Relaxed structures: CdIn2SnSb4

Biaxial strain was applied to CdIn2SnSb4 in the (001) plane. Positive strain is tensile. Indices refer to the conventional cell of the ordered crystal (Cm). The atoms and the rest of the lattice relaxed, so that the only stress is the imposed one.

CdIn2SnSb4 (Cm), -0.75% biaxial strain in the (001) plane, relaxed in PBEsol (VASP):
{"group": "Cm", "cell": {"a": 15.138, "b": 4.575, "c": 8.019, "beta": 99.46}, "sites": [["Cd", "2a", 0.2533, 0.5, 0.2384], ["In", "2a", 0.0006, 0.5, 0.5], ["In", "2a", 0.4988, 0.5, 0.0036], ["Sb", "2a", 0.1862, 0, 0.0694], ["Sb", "2a", 0.1901, 0.5, 0.5531], ["Sb", "2a", 0.4362, 0, 0.8127], ["Sb", "2a", 0.4384, 0.5, 0.3155], ["Sn", "2a", 0.2463, 0, 0.7573]]}

CdIn2SnSb4 (Cm), +0.75% biaxial strain in the (001) plane, relaxed in PBEsol (VASP):
{"group": "Cm", "cell": {"a": 15.367, "b": 4.644, "c": 7.924, "beta": 100.37}, "sites": [["Cd", "2a", 0.2462, 0, 0.7627], ["In", "2a", 0.0002, 0, 0.9966], ["In", "2a", 0.4994, 0, 0.5003], ["Sb", "2a", 0.0619, 0, 0.6841], ["Sb", "2a", 0.0644, 0.5, 0.1861], ["Sb", "2a", 0.311, 0, 0.4476], ["Sb", "2a", 0.3136, 0.5, 0.9292], ["Sn", "2a", 0.2533, 0.5, 0.2435]]}

CdIn2SnSb4 (Cm), +1.5% biaxial strain in the (001) plane, relaxed in PBEsol (VASP):
{"group": "Cm", "cell": {"a": 15.482, "b": 4.679, "c": 7.876, "beta": 100.83}, "sites": [["Cd", "2a", 0.254, 0.5, 0.2367], ["In", "2a", 0.0003, 0, 0.0032], ["In", "2a", 0.0006, 0.5, 0.4996], ["Sb", "2a", 0.1864, 0, 0.0716], ["Sb", "2a", 0.1885, 0.5, 0.5521], ["Sb", "2a", 0.4353, 0, 0.8146], ["Sb", "2a", 0.438, 0.5, 0.316], ["Sn", "2a", 0.2469, 0, 0.7562]]}

CdIn2SnSb4 (Cm), +1.5% biaxial strain in the (001) plane, other dimensions held, relaxed in PBEsol (VASP):
{"group": "Cm", "cell": {"a": 15.481, "b": 4.679, "c": 7.974, "beta": 100.08}, "sites": [["Cd", "2a", 0.2537, 0.5, 0.2371], ["In", "2a", 0.0005, 0.5, 0.4992], ["In", "2a", 0.4999, 0.5, 0.0032], ["Sb", "2a", 0.1863, 0, 0.0707], ["Sb", "2a", 0.1889, 0.5, 0.5533], ["Sb", "2a", 0.4356, 0, 0.8141], ["Sb", "2a", 0.438, 0.5, 0.3159], ["Sn", "2a", 0.247, 0, 0.7565]]}
